Relaxed structures: Sr2BiNbO6

In Sr2BiNbO6, every Bi atom was replaced by Al or La. Each began in the structure of Sr2BiNbO6, and the atoms and the lattice relaxed within its symmetry.

Sr2AlNbO6 (P4/mmm), unstable to distortion according to a learned potential, relaxed in PBE:
{"group": "P4/mmm", "cell": {"a": 3.959, "c": 7.865}, "sites": [["Al", "1b", 0, 0, 0.5], ["Nb", "1a", 0, 0, 0], ["O", "2e", 0, 0.5, 0.5], ["O", "2f", 0, 0.5, 0], ["O", "2g", 0, 0, 0.2502], ["Sr", "2h", 0.5, 0.5, 0.2831]]}
